Ti2WVSi4 (Pmmm)

This crystal was built from Ti2TaVSi4 (Pmm2; itself made from TiSi by substitution) by replacing Ta by W.

r2SCAN: meta-GGA DFT (VASP), gave the structure
PBEsol: plane-wave DFT (Quantum ESPRESSO), relaxed for itself
PET-OMAD-S: machine-learned potential, relaxed for itself
revTPSS: meta-GGA DFT (VASP), relaxed for itself

Computing times, on virtual CPUs of a shared Intel Xeon server
Method | k-points | One run
r2SCAN (VASP) | 11×5×9 | not given
r2SCAN (GPAW) | 11×5×9 | 3.9 min on 8 CPUs
PBEsol (Quantum ESPRESSO) | 11×5×9 | not given
revTPSS (VASP) | 11×5×9 | not given
PET-OMAD-S | n/a | under 1 s on 1 CPU
One run is the wall time to compute the 8-atom cell from scratch, at fixed geometry with those k-points, plus any analysis of its bands, orbitals and charges, which differs between methods.

A machine-learned potential finds that this structure, once disturbed, distorts and gains at least 45 meV per atom. The density of states is a broadened average over interpolated bands, and can be 20% or more from the value at the Fermi level itself.

Property | r2SCAN | PBEsol | PET-OMAD-S | revTPSS
Formation energy (eV/atom) | −0.311 | −0.405 | −0.394 | −0.438
Volume per atom (Å³) | 14.04 | 13.83 | 13.88 | 13.79
Density of states at E_F (states/eV per atom) | 0.50 | 0.55 | n/a | 0.56

It has no band gap in r2SCAN, and the states at the Fermi level are mainly Ti d and V d.

At 0 K, PET-OMAD-S finds it unstable, with imaginary vibration at the zone centre (down to 98i cm⁻¹).

The crystal is orthorhombic (Pmmm). Its primitive cell in POSCAR format:
Ti2WVSi4
1.0
0 0 -3.443
0 -7.3999 0
-4.4097 0 0
Si Ti V W
4 2 1 1
Direct
0 0.7545 0.5508
0 0.2455 0.5508
0.5 0.2454 0.0508
0.5 0.7546 0.0508
0 0.5 0.0508
0.5 0 0.5508
0 0 0.0508
0.5 0.5 0.5508